Orthorhombic AlZrNi2In from first principles

AlZrNi2In was derived from MgZrNi2In (Cmmm; itself made from Sc2Ni2In by substitution) by replacing Mg by Cd, then replacing Cd by Al.

How was it computed?
PBEsol: plane-wave DFT, gave the structure
MACE-MPA-0: machine-learned potential, relaxed for itself

Computing times, on virtual CPUs of a shared Intel Xeon (Granite Rapids) server
Method | k-points | One run
PBEsol | 5×5×9 | 84 s on 1 CPU
MACE-MPA-0 | n/a | under 1 s on 1 CPU
One run is the wall time to compute the 10-atom cell from scratch, at fixed geometry with those k-points, plus any analysis of its bands, orbitals and charges, which differs between methods.

A machine-learned potential finds that this structure, once disturbed, distorts and gains at least 16 meV per atom. The density of states is a broadened average over interpolated bands, and can be 20% or more from the value at the Fermi level itself. The properties listed below are for a state with no moment on Ni. A review of the runs doubts the density of states, as the average over energy may be far from the value at the Fermi level itself, and can even change the other way.

Where are the atoms?
The crystal is orthorhombic (Cmmm). Its primitive cell in JSON:
{"lattice_angstrom": [[0.0, 5.0802, -4.6881], [0.0, 5.0802, 4.6881], [3.3038, 0.0, 0.0]], "species": ["Al", "Al", "Ni", "Ni", "Ni", "Ni", "Zr", "Zr", "In", "In"], "fractional": [[0.3421, 0.6579, 0.5], [0.6579, 0.3421, 0.5], [0.1383, 0.8617, 0.0], [0.6217, 0.6217, 0.0], [0.3783, 0.3783, 0.0], [0.8617, 0.1383, 0.0], [0.8393, 0.8393, 0.5], [0.1607, 0.1607, 0.5], [0.0, 0.5, 0.0], [0.5, 0.0, 0.0]]}

What is known of its stability?
At 0 K, PBEsol finds no imaginary vibration at the zone centre, though MACE-MPA-0 finds it unstable, with imaginary vibration in a supercell of 40 atoms (down to 85i cm⁻¹).

What does the calculation predict?
Property | Method and value
Formation energy (eV/atom) | PBEsol gives −0.377, MACE-MPA-0 gives −0.361
Volume per atom (Å³) | PBEsol gives 15.74, MACE-MPA-0 gives 16.23
Bulk modulus (GPa) | MACE-MPA-0 gives 109
Density of states within 0.4 eV of E_F (states/eV per atom) | PBEsol gives 0.62

It has no band gap in PBEsol, and the states at the Fermi level are mainly Zr d and Ni d.